Relaxed structures: EuB6

One point defect at a time was put into EuB6: B vacancy; Eu vacancy; B interstitial. The perfect cell has 28 atoms. Its lattice was held, and the atoms relaxed.

EuB6 (Pm-3m), spin-polarized, relaxed in r2SCAN+D4:
{"group": "Pm-3m", "cell": {"a": 4.14}, "sites": [["B", "6f", 0.2014, 0.5, 0.5], ["Eu", "1a", 0, 0, 0]]}

A neutral B vacancy in EuB6 (Pm-3m), 28-atom cell, spin-polarized, relaxed in PBEsol:
{"group": "I4mm", "cell": {"a": 8.253, "c": 8.253}, "sites": [["B", "2a", 0, 0, 0.1537], ["B", "2a", 0, 0, 0.6461], ["B", "2a", 0, 0, 0.8561], ["B", "4b", 0, 0.5, 0.1485], ["B", "4b", 0, 0.5, 0.3492], ["B", "8d", 0, 0.1505, 0.5003], ["B", "8d", 0, 0.1511, 0.0055], ["B", "8d", 0, 0.3491, 0.4982], ["B", "8d", 0, 0.351, 0.9992], ["Eu", "8c", 0.2469, 0.2469, 0.7464]]}

A neutral B vacancy in EuB6 (Pm-3m), 28-atom cell, spin-polarized, relaxed in r2SCAN+D4:
{"group": "I4mm", "cell": {"a": 8.28, "c": 8.28}, "sites": [["B", "2a", 0, 0, 0.148], ["B", "2a", 0, 0, 0.6473], ["B", "2a", 0, 0, 0.8556], ["B", "4b", 0, 0.5, 0.1486], ["B", "4b", 0, 0.5, 0.3499], ["B", "8d", 0, 0.1501, 0.5022], ["B", "8d", 0, 0.1512, 0.0035], ["B", "8d", 0, 0.3491, 0.4987], ["B", "8d", 0, 0.3514, 0.9993], ["Eu", "8c", 0.248, 0.248, 0.7468]]}

A neutral Eu vacancy in EuB6 (Pm-3m), 28-atom cell, spin-polarized, relaxed in r2SCAN+D4:
{"group": "Im-3m", "cell": {"a": 8.28}, "sites": [["B", "48k", 0.1003, 0.2489, 0.2489], ["Eu", "6b", 0, 0, 0.5]]}

A neutral B interstitial in EuB6 (Pm-3m), 28-atom cell, spin-polarized, relaxed in PBEsol:
29
Lattice="4.1265 4.1265 4.1265 -4.1265 4.1265 -4.1265 -4.1265 -4.1265 4.1265" pbc="T T T"
B -3.305 2.095 -2.063
B -2.063 3.331 -2.063
B -2.063 4.992 -2.063
B -2.063 2.075 -0.826
Eu -4.046 4.129 -0.068
Eu -0.081 4.129 -0.068
Eu -8.172 0.003 0.068
Eu -4.207 0.003 0.068
B -2.063 2.033 0.827
B -4.948 -2.032 2.063
B -2.063 -0.862 2.063
B -2.063 0.761 2.063
B -4.865 1.924 2.063
B -3.258 1.936 2.063
B -0.869 1.936 2.063
B 0.739 1.924 2.063
B -2.063 3.247 2.063
B 1.276 3.449 2.063
B -2.063 4.922 2.063
B 2.063 4.968 2.063
B -0.831 6.171 2.063
B 2.063 2.209 3.242
B -2.063 -2.043 3.314
B -2.063 2.033 3.299
B 2.063 2.084 4.939
B -2.063 -1.917 5.011
B -2.063 2.075 4.953
B -1.276 -0.677 6.19
B 0.831 2.044 6.19

A neutral B interstitial in EuB6 (Pm-3m), 28-atom cell, spin-polarized, relaxed in r2SCAN+D4:
29
Lattice="4.1401 4.1401 4.1401 -4.1401 4.1401 -4.1401 -4.1401 -4.1401 4.1401" pbc="T T T"
B -3.313 2.101 -2.07
B -2.07 3.34 -2.07
B -2.07 5.013 -2.07
B -2.07 2.081 -0.831
Eu -4.064 4.146 -0.059
Eu -0.076 4.146 -0.059
Eu -8.205 0.006 0.059
Eu -4.216 0.006 0.059
B -2.07 2.041 0.833
B -4.967 -2.039 2.07
B -2.07 -0.865 2.07
B -2.07 0.764 2.07
B -4.877 1.939 2.07
B -3.265 1.934 2.07
B -0.876 1.934 2.07
B 0.737 1.939 2.07
B -2.07 3.253 2.07
B 1.291 3.453 2.07
B -2.07 4.942 2.07
B 2.07 4.986 2.07
B -0.836 6.191 2.07
B -2.07 -2.045 3.321
B -2.07 2.041 3.307
B 2.07 2.212 3.251
B -2.07 -1.928 5.029
B -2.07 2.081 4.971
B 2.07 2.095 4.96
B -1.291 -0.687 6.21
B 0.836 2.051 6.21
